Crystal record: Ag2CuAu2 (I4mm)

This crystal was derived from Ag2CuIn2 (Fmm2; itself made from In by substitution) by replacing In by Au.

We optimised the atoms and lattice with plane-wave r2SCAN in our DFT code, keeping the symmetry. For comparison we relaxed it with PBEsol (our DFT code) and AM05 (VASP).

Computing times, on virtual CPUs of a shared AMD EPYC server
Method | k-points | One run
r2SCAN (our DFT code) | 11×11×11 | 1.9 min on 1 CPU
r2SCAN (VASP) | 11×11×11 | not given
PBEsol (our DFT code) | 11×11×11 | 68 s on 1 CPU
AM05 (VASP) | 11×11×11 | not given
r2SCAN+rVV10 (our DFT code) | 11×11×11 | 4.2 min on 2 CPUs
HSE06 (our DFT code) | 9×9×9 | 2.2 min on 8 CPUs
One run is the wall time to compute the 5-atom cell from scratch, at fixed geometry with those k-points, plus any analysis of its bands, orbitals and charges, which differs between methods.

The cell's proportions changed by 45% as it relaxed. The density of states is a broadened average over interpolated bands, and can be 20% or more from the value at the Fermi level itself.

The crystal is tetragonal (I4mm). Its primitive cell in extended XYZ format, in Å:
5
Lattice="2.0236 2.0236 0 -2.0236 2.0236 0 2.0236 0 9.9053" pbc="T T T"
Cu 2.024 2.024 7.923
Ag 0 2.024 9.709
Ag 0 2.024 1.902
Au 2.024 2.024 4.001
Au 0 2.024 6.181

At 0 K, PBEsol finds no imaginary vibration at the zone centre.

Property | r2SCAN | PBEsol | AM05
Formation energy (eV/atom) | −0.009 | −0.008 | −0.011
Volume per atom (Å³) | 16.22 | 15.74 | 15.69
Density of states at E_F (states/eV per atom) | 0.25 | 0.26 | 0.26
Highest phonon at Γ (cm⁻¹) | n/a | 200 | n/a

It has no band gap in r2SCAN. It has none in HSE06 either. With 14×14×14 k-points in place of 11×11×11, r2SCAN gives a density of states at E_F of 0.28 states/eV per atom. The machine-learned potential SevenNet-l3i5 has no result, as it relaxes the parent to another structure.